Crystal record: Na4NiO4 (C2/m)

Na4NiO4 was derived from Rb4NiO4 (C2/m) by replacing Rb by Na.

We optimised the atoms and lattice with plane-wave r2SCAN in VASP, keeping the symmetry. For comparison we relaxed it with PBEsol (VASP) and the machine-learned potential PET-OMat-S.

Computing times, on virtual CPUs of a shared Intel Xeon server
Method | k-points | One run
r2SCAN (VASP) | 7×7×6 | 3.8 min on 12 CPUs
PBEsol (VASP) | 7×7×6 | 4.4 min on 2 CPUs
r2SCAN+SOC (VASP) | 7×7×6 | 10 min on 16 CPUs
SCAN+rVV10 (VASP) | 7×7×6 | 12 min on 4 CPUs
HSE06 (VASP) | 4×4×4 | 12 min on 16 CPUs
PET-OMat-S | n/a | under 1 s on 1 CPU
One run is the wall time to compute the 9-atom cell from scratch, at fixed geometry with those k-points, plus any analysis of its bands, orbitals and charges, which differs between methods.

r2SCAN tends to overstate a metal's moments. Bulk Na4NiO4 was computed with parallel spins. At its relaxed geometry under PBEsol, one antiparallel start ends about 35 meV per magnetic atom higher, and no other order was tried.

The crystal is monoclinic (C2/m). Its primitive cell in POSCAR format:
Na4NiO4
1.0
3.79 -2.8491 0.0899
3.79 2.8491 0.0899
-1.271 0 5.2992
O Ni Na
4 1 4
Direct
0.8928 0.3353 0.209
0.1072 0.6647 0.791
0.6647 0.1072 0.791
0.3353 0.8928 0.209
0 0 0
0.2005 0.2005 0.5735
0.7995 0.7995 0.4265
0.3778 0.3778 0.1326
0.6222 0.6222 0.8674

At 0 K, PET-OMat-S finds it unstable, with imaginary vibration in a supercell of 72 atoms (down to 36i cm⁻¹).

Formation energy (eV/atom): r2SCAN gives −1.335, PBEsol gives −1.173
Spin moment per atom (μB): r2SCAN gives 0.22, PBEsol gives 0.22
Volume per atom (Å³): r2SCAN gives 12.79, PBEsol gives 12.97, PET-OMat-S gives 13.72
Bulk modulus (GPa): PET-OMat-S gives 36

It has no band gap in r2SCAN, and the states at the Fermi level are mainly O p and Ni d. PBEsol+DMFT in the program w2dynamics has no result, as its Monte Carlo chains stayed in different states.